Relaxed structures: WO3

Biaxial strain was applied to WO3 in the (001) plane. Positive strain is tensile. The atoms and the rest of the lattice relaxed, so that the only stress is the imposed one.

WO3 (P4/ncc), +1.2% biaxial strain in the (001) plane, relaxed in r2SCAN:
{"group": "P4/ncc", "origin": 2, "cell": {"a": 5.283, "c": 7.91}, "sites": [["O", "4c", 0.25, 0.25, 0.496], ["O", "8f", 0.0302, 0.5302, 0.25], ["W", "4c", 0.25, 0.25, 0.2161]]}

WO3 (P4/ncc), +1.2% biaxial strain in the (001) plane, relaxed in PBEsol:
{"group": "P4/ncc", "origin": 2, "cell": {"a": 5.312, "c": 7.849}, "sites": [["O", "4c", 0.25, 0.25, 0.495], ["O", "8f", 0.0202, 0.5202, 0.25], ["W", "4c", 0.25, 0.25, 0.2188]]}

WO3 (P4/ncc), +2.4% biaxial strain in the (001) plane, relaxed in r2SCAN:
{"group": "P4/nmm", "origin": 2, "cell": {"a": 5.346, "c": 3.938}, "sites": [["O", "2c", 0.25, 0.25, 0.9941], ["O", "4e", 0, 0, 0.5], ["W", "2c", 0.25, 0.25, 0.437]]}

WO3 (P4/ncc), +2.4% biaxial strain in the (001) plane, relaxed in PBEsol:
{"group": "P4/nmm", "origin": 2, "cell": {"a": 5.375, "c": 3.896}, "sites": [["O", "2c", 0.25, 0.25, 0.9927], ["O", "4e", 0, 0, 0.5], ["W", "2c", 0.25, 0.25, 0.4454]]}

WO3 (P4/ncc), +3.6% biaxial strain in the (001) plane, relaxed in r2SCAN:
{"group": "P4/nmm", "origin": 2, "cell": {"a": 5.408, "c": 3.902}, "sites": [["O", "2c", 0.25, 0.25, 0.9966], ["O", "4e", 0, 0, 0.5], ["W", "2c", 0.25, 0.25, 0.4457]]}

WO3 (P4/ncc), +3.6% biaxial strain in the (001) plane, relaxed in PBEsol:
{"group": "P4/nmm", "origin": 2, "cell": {"a": 5.438, "c": 3.865}, "sites": [["O", "2c", 0.25, 0.25, 0.9956], ["O", "4e", 0, 0, 0.5], ["W", "2c", 0.25, 0.25, 0.4548]]}

WO3 (P4/ncc), +3.6% biaxial strain in the (001) plane, other dimensions held, relaxed in r2SCAN:
{"group": "P4/nmm", "origin": 2, "cell": {"a": 5.408, "c": 3.973}, "sites": [["O", "2c", 0.25, 0.25, 0.0014], ["O", "4e", 0, 0, 0.5], ["W", "2c", 0.25, 0.25, 0.4404]]}

WO3 (P4/ncc), +3.6% biaxial strain in the (001) plane, other dimensions held, relaxed in PBEsol:
{"group": "P4/nmm", "origin": 2, "cell": {"a": 5.438, "c": 3.935}, "sites": [["O", "2c", 0.25, 0.25, 0.9997], ["O", "4e", 0, 0, 0.5], ["W", "2c", 0.25, 0.25, 0.4478]]}
